Tetragonal Co2TiCr from first principles

This crystal was derived from NiTi (P21/m) by replacing Ni by Co, then making a 1 + 1 superlattice of Ti and Cr (001) planes.

The geometry is from PBEsol (Quantum ESPRESSO, 40 Ry cutoff) under symmetry constraints. Single-point runs followed with v2-sregTM (VASP). Values from the machine-learned potential PET-OMat-S and r2SCAN (VASP) follow a separate relaxation.

Computing times, on virtual CPUs of a shared Intel Xeon server
Method | k-points | One run
PBEsol (Quantum ESPRESSO) | 14×14×7 | 90 s on 8 CPUs
v2-sregTM (VASP) | 14×14×7 | not given
r2SCAN (VASP) | 14×14×7 | not given
RPA@PBEsol (VASP) | n/a | not given
PET-OMat-S | n/a | under 1 s on 1 CPU
PBEsol+DMFT (w2dynamics) | 16×16×8 | not given
One run is the wall time to compute the 4-atom cell from scratch, at fixed geometry with those k-points, plus any analysis of its bands, orbitals and charges, which differs between methods. The RPA's time for a cell covers about twenty starts of its program, on the primitive cell and several k-meshes, which count as one run. DMFT's k-points and times are for primitive cells, which can have fewer atoms, and one run covers its bands and all the iterations of its loop.

v2-sregTM is a simplified and regularised form of Tao and Mo's meta-GGA. The density of states is a broadened average over interpolated bands, and can be 20% or more from the value at the Fermi level itself. Bulk Co2TiCr (1 + 1 superlattice) was computed with parallel spins. At its relaxed geometry under PBEsol, one antiparallel start ends about 80 meV per magnetic atom higher, and no other order was tried.

data_Co2TiCr
_symmetry_space_group_name_H-M 'P4/mmm'
_symmetry_Int_Tables_number 123
_cell_length_a 2.93
_cell_length_b 2.93
_cell_length_c 5.561
_cell_angle_alpha 90
_cell_angle_beta 90
_cell_angle_gamma 90
loop_
_atom_site_label
_atom_site_fract_x
_atom_site_fract_y
_atom_site_fract_z
Cr1 0 0 0
Ti1 0 0 0.5
Co1 0.5 0.5 0.2427

At 0 K, PET-OMat-S finds no imaginary vibration in a supercell of 16 atoms. The RPA's numerical error is about 5 meV per atom in a crystal with a clear gap and 15 in one without (40 in a magnetic metal), or at times three times that, so it doesn't resolve smaller differences. Its formation energies count from magnetic elements whose own energies can be 0.1 to 0.2 eV per atom off. In RPA@PBEsol (VASP), at the PBEsol geometry and so with some strain energy, this crystal's formation energy from the elements is −0.078 eV/atom.

Formation energy (eV/atom): PBEsol gives −0.073, PET-OMat-S gives −0.115, r2SCAN gives −0.138
Spin moment per atom (μB): PBEsol gives 0.98, v2-sregTM gives 1.00, r2SCAN gives 1.03
Volume per atom (Å³): PBEsol gives 11.94, PET-OMat-S gives 12.47, r2SCAN gives 12.39
Bulk modulus (GPa): PET-OMat-S gives 176
Density of states within 0.4 eV of E_F (states/eV per atom): PBEsol gives 0.93, v2-sregTM gives 0.68, r2SCAN gives 0.65

It has no band gap in PBEsol, and the states at the Fermi level are mainly Cr d and Co d. Dynamical mean-field theory (PBEsol+DMFT in w2dynamics; U = 7.3 eV and J = 0.88 eV on Co d; U = 4.5 eV and J = 0.7 eV on Cr d; U = 3.7 eV and J = 0.57 eV on Ti d) describes the paramagnet at 600 K. Such results depend on U and J. The paramagnet is a bad metal, in which d electrons of Cr scatter too strongly to form quasiparticles, so it has no mass enhancement. It has unscreened d moments of up to 2.8 μB.